Relaxed structures: HfSiC2

A uniaxial stress strained HfSiC2 along [0001]. Positive strain is tensile. Indices refer to the conventional cell of the ordered crystal (P3m1). The atoms and the rest of the lattice relaxed, so that the only stress is the imposed one.

HfSiC2 (P3m1), -2% uniaxial strain along [0001], relaxed in PBEsol (Quantum ESPRESSO):
{"group": "P3m1", "cell": {"a": 3.378, "c": 5.211}, "sites": [["C", "1a", 0, 0, 0.6455], ["C", "1c", "2/3", "1/3", 0.0903], ["Hf", "1c", "2/3", "1/3", 0.5152], ["Si", "1a", 0, 0, 0.999]]}

HfSiC2 (P3m1), -1% uniaxial strain along [0001], relaxed in PBEsol (Quantum ESPRESSO):
{"group": "P3m1", "cell": {"a": 3.366, "c": 5.265}, "sites": [["C", "1a", 0, 0, 0.6473], ["C", "1c", "2/3", "1/3", 0.0915], ["Hf", "1c", "2/3", "1/3", 0.513], ["Si", "1a", 0, 0, 0.9982]]}

HfSiC2 (P3m1), +1% uniaxial strain along [0001], relaxed in PBEsol (Quantum ESPRESSO):
{"group": "P3m1", "cell": {"a": 3.343, "c": 5.371}, "sites": [["C", "1a", 0, 0, 0.6506], ["C", "1c", "2/3", "1/3", 0.0934], ["Hf", "1c", "2/3", "1/3", 0.5092], ["Si", "1a", 0, 0, 0.9968]]}

HfSiC2 (P3m1), +2% uniaxial strain along [0001], relaxed in PBEsol (Quantum ESPRESSO):
{"group": "P3m1", "cell": {"a": 3.333, "c": 5.424}, "sites": [["C", "1a", 0, 0, 0.652], ["C", "1c", "2/3", "1/3", 0.0942], ["Hf", "1c", "2/3", "1/3", 0.5075], ["Si", "1a", 0, 0, 0.9962]]}

HfSiC2 (P3m1), +2% uniaxial strain along [0001], other dimensions held, relaxed in PBEsol (Quantum ESPRESSO):
{"group": "P3m1", "cell": {"a": 3.354, "c": 5.424}, "sites": [["C", "1a", 0, 0, 0.651], ["C", "1c", "2/3", "1/3", 0.0943], ["Hf", "1c", "2/3", "1/3", 0.5088], ["Si", "1a", 0, 0, 0.9959]]}
